Relaxed structures: CoPt4Ni3Si8

One point defect at a time was put into CoPt4Ni3Si8: Pt vacancy (site 1 of 4); Co-on-Pt antisite (site 4 of 4). The perfect cell has 32 atoms. Its lattice was held, and the atoms relaxed.

CoPt4Ni3Si8 (Pm), relaxed in r2SCAN:
{"group": "Pm", "cell": {"a": 5.349, "b": 3.449, "c": 11.642, "beta": 90.11}, "sites": [["Co", "1a", 0.9982, 0, 0.0892], ["Ni", "1a", 0.4978, 0, 0.6625], ["Ni", "1b", 0.0115, 0.5, 0.9042], ["Ni", "1b", 0.51, 0.5, 0.8468], ["Pt", "1a", 0.4978, 0, 0.1436], ["Pt", "1a", 0.9975, 0, 0.6059], ["Pt", "1b", 0.4916, 0.5, 0.3451], ["Pt", "1b", 0.992, 0.5, 0.4037], ["Si", "1a", 0.3082, 0, 0.9496], ["Si", "1a", 0.3305, 0, 0.4706], ["Si", "1a", 0.8116, 0, 0.8038], ["Si", "1a", 0.8365, 0, 0.2757], ["Si", "1b", 0.1635, 0.5, 0.1944], ["Si", "1b", 0.1888, 0.5, 0.723], ["Si", "1b", 0.667, 0.5, 0.5519], ["Si", "1b", 0.6975, 0.5, 0.0299]]}

CoPt4Ni3Si8 (Pm), relaxed in PBEsol:
{"group": "Pm", "cell": {"a": 5.333, "b": 3.446, "c": 11.565, "beta": 90.1}, "sites": [["Co", "1a", 0.9961, 0, 0.0877], ["Ni", "1a", 0.4953, 0, 0.6639], ["Ni", "1b", 0.0138, 0.5, 0.9047], ["Ni", "1b", 0.5127, 0.5, 0.846], ["Pt", "1a", 0.4951, 0, 0.1444], ["Pt", "1a", 0.9949, 0, 0.6054], ["Pt", "1b", 0.4935, 0.5, 0.3443], ["Pt", "1b", 0.9937, 0.5, 0.4046], ["Si", "1a", 0.3092, 0, 0.9484], ["Si", "1a", 0.33, 0, 0.4699], ["Si", "1a", 0.8119, 0, 0.8051], ["Si", "1a", 0.836, 0, 0.2764], ["Si", "1b", 0.1631, 0.5, 0.1928], ["Si", "1b", 0.1896, 0.5, 0.7221], ["Si", "1b", 0.666, 0.5, 0.5534], ["Si", "1b", 0.699, 0.5, 0.031]]}

A neutral Pt vacancy (site 1 of 4) in CoPt4Ni3Si8 (Pm), 32-atom cell, relaxed in r2SCAN:
31
Lattice="5.3488 3.4488 -0.0051 -5.3488 3.4488 0.0051 -0.0107 3.4488 11.6417" pbc="T T T"
Si -1.614 3.449 0.64
Si 3.68 3.449 0.58
Ni -0.064 1.68 1.132
Ni -0.064 5.217 1.132
Ni -2.721 5.164 1.823
Ni 2.628 5.183 1.818
Si 1.002 3.449 2.249
Si 0.901 6.898 2.547
Si 4.36 5.035 3.292
Si -0.989 5.312 3.297
Ni 2.703 3.449 3.932
Ni -2.682 3.449 3.965
Pt -0.006 3.449 4.55
Si -3.605 5.16 5.172
Si 1.744 5.187 5.167
Si -1.647 6.898 6.017
Si -1.783 3.449 6.162
Pt 0.029 5.244 6.873
Pt 0.029 8.551 6.873
Pt 2.709 5.137 7.589
Pt -2.639 5.21 7.594
Si 0.88 3.449 8.383
Si 0.887 6.898 8.412
Si -0.892 5.181 9.352
Si -0.892 8.615 9.352
Pt -2.671 6.898 9.994
Pt 2.67 6.898 9.975
Co -0.006 3.449 10.573
Co -0.004 6.898 10.591
Si 1.605 5.162 11.316
Si 1.605 8.633 11.316

A neutral Pt vacancy (site 1 of 4) in CoPt4Ni3Si8 (Pm), 32-atom cell, relaxed in PBEsol:
31
Lattice="5.3326 3.4463 -0.0045 -5.3326 3.4463 0.0045 -0.0095 3.4463 11.5648" pbc="T T T"
Si 3.662 3.446 0.591
Si -1.613 3.446 0.65
Ni -0.077 1.672 1.125
Ni -0.077 5.221 1.125
Ni -2.723 5.156 1.826
Ni 2.609 5.183 1.822
Si 0.991 3.446 2.216
Si 0.916 6.893 2.513
Si 4.349 5.019 3.294
Si -0.984 5.32 3.299
Ni -2.643 3.446 3.921
Ni 2.687 3.446 3.89
Pt 0.005 3.446 4.525
Si -3.601 5.14 5.111
Si 1.731 5.199 5.106
Si -1.64 6.893 5.963
Si -1.774 3.446 6.136
Pt 0.022 5.243 6.814
Pt 0.022 8.542 6.814
Pt 2.695 5.125 7.545
Pt -2.638 5.214 7.549
Si 0.878 3.446 8.318
Si 0.893 6.893 8.348
Si -0.886 5.178 9.308
Si -0.886 8.607 9.308
Pt -2.647 6.893 9.92
Pt 2.677 6.893 9.9
Co 0.007 3.446 10.519
Co 0.01 6.893 10.542
Si 1.595 5.158 11.234
Si 1.595 8.628 11.234

A neutral Co-on-Pt antisite (site 4 of 4) in CoPt4Ni3Si8 (Pm), 32-atom cell, relaxed in r2SCAN:
32
Lattice="5.3488 3.4488 -0.0051 -5.3488 3.4488 0.0051 -0.0107 3.4488 11.6417" pbc="T T T"
Si 3.695 3.441 0.561
Si -1.654 3.457 0.566
Ni -0.064 1.724 1.122
Ni -0.056 5.173 1.128
Ni -2.729 5.173 1.785
Ni 2.625 5.173 1.774
Si 1.012 3.446 2.303
Si 1.012 6.901 2.303
Si -1.024 1.724 3.244
Si -1.01 5.173 3.25
Ni 2.688 3.422 3.95
Ni -2.661 3.476 3.956
Pt 0.025 3.424 4.622
Pt 0.025 6.923 4.622
Si 1.783 5.173 5.218
Si -3.628 5.173 5.326
Si -1.711 3.422 6.211
Si -1.711 6.924 6.211
Pt 0.039 5.173 6.965
Co 0.02 8.622 6.982
Pt -2.685 5.173 7.595
Pt 2.743 5.173 7.589
Si 0.84 3.368 8.371
Si 0.84 6.978 8.371
Si -0.852 8.622 9.263
Si -0.877 5.173 9.369
Pt -2.688 6.903 9.949
Pt 2.661 6.893 9.944
Co -0.011 3.429 10.588
Co -0.011 6.917 10.588
Si 1.586 5.173 11.265
Si 1.606 8.622 11.277

A neutral Co-on-Pt antisite (site 4 of 4) in CoPt4Ni3Si8 (Pm), 32-atom cell, relaxed in PBEsol:
32
Lattice="5.3326 3.4463 -0.0045 -5.3326 3.4463 0.0045 -0.0095 3.4463 11.5648" pbc="T T T"
Si 3.679 3.438 0.569
Si -1.654 3.455 0.574
Ni -0.08 1.723 1.106
Ni -0.069 5.169 1.114
Ni -2.733 5.169 1.783
Ni 2.603 5.169 1.773
Si 1.007 3.442 2.271
Si 1.007 6.897 2.271
Si -1.028 1.723 3.233
Si -1.009 5.169 3.24
Ni 2.692 3.418 3.911
Ni -2.64 3.475 3.915
Pt 0.039 3.421 4.596
Pt 0.039 6.918 4.596
Si 1.785 5.169 5.166
Si -3.609 5.169 5.281
Si -1.696 3.412 6.184
Si -1.696 6.927 6.184
Pt 0.033 5.169 6.907
Co 0.009 8.616 6.92
Pt -2.679 5.169 7.555
Pt 2.716 5.169 7.555
Si 0.841 3.364 8.303
Si 0.841 6.975 8.303
Si -0.853 8.616 9.219
Si -0.87 5.169 9.328
Pt -2.666 6.898 9.874
Pt 2.667 6.887 9.869
Co 0.001 3.422 10.532
Co 0.001 6.917 10.532
Si 1.574 5.169 11.179
Si 1.598 8.616 11.193
